Orthorhombic Cd2SnSTeSe from first principles

Cd2SnSTeSe was built from Pb2SnSSe2 (I4/mmm; itself made from PbSe by substitution) by replacing 50% of the Se by Te in an ordered pattern, then replacing Pb by Cd.

VASP relaxed the cell in r2SCAN, with PBE PAW potentials (S, Se, Cd, Sn_d, Te), a 450 eV cutoff, Gaussian smearing of 0.1 eV. That geometry also served for mTASK (VASP). A copy was also relaxed with PBEsol (VASP) and the machine-learned potential PET-OMat-S.

Computing times, on virtual CPUs of a shared Intel Xeon server
Method | k-points | One run
r2SCAN (VASP) | 5×5×5 | 5 min on 4 CPUs
PBEsol (VASP) | 5×5×5 | 2.4 min on 2 CPUs
mTASK (VASP) | 5×5×5 | 12 min on 4 CPUs
PET-OMat-S | n/a | under 1 s on 1 CPU
One run is the wall time to compute the 12-atom cell from scratch, at fixed geometry with those k-points, plus any analysis of its bands, orbitals and charges, which differs between methods.

The formation energy's elemental references include the S8 molecule. mTASK is a more strongly nonlocal form of the meta-GGA TASK, made for the gaps of low-dimensional materials. The density of states is a broadened average over interpolated bands, and can be 20% or more from the value at the Fermi level itself.

Property | r2SCAN | PBEsol | PET-OMat-S | mTASK
Formation energy (eV/atom) | −0.468 | −0.386 | −0.387 | n/a
Volume per atom (Å³) | 25.15 | 24.28 | 25.77 | n/a
Density of states within 0.4 eV of E_F (states/eV per atom) | 0.19 | 0.22 | n/a | 0.14

It has no band gap in r2SCAN.

At 0 K, PET-OMat-S finds it unstable, with imaginary vibration at the zone centre (down to 87i cm⁻¹).

{"space_group": "Cmcm (No. 63)", "abc_angstrom": [5.855, 17.645, 5.841], "angles": [90, 90, 90], "sites": [["S", "4c", 0, 0.2479, 0.25], ["Te", "4c", 0, 0.5771, 0.25], ["Se", "4c", 0, 0.0828, 0.75], ["Sn", "4c", 0, 0.2446, 0.75], ["Cd", "4c", 0, 0.4024, 0.25], ["Cd", "4c", 0, 0.0839, 0.25]]}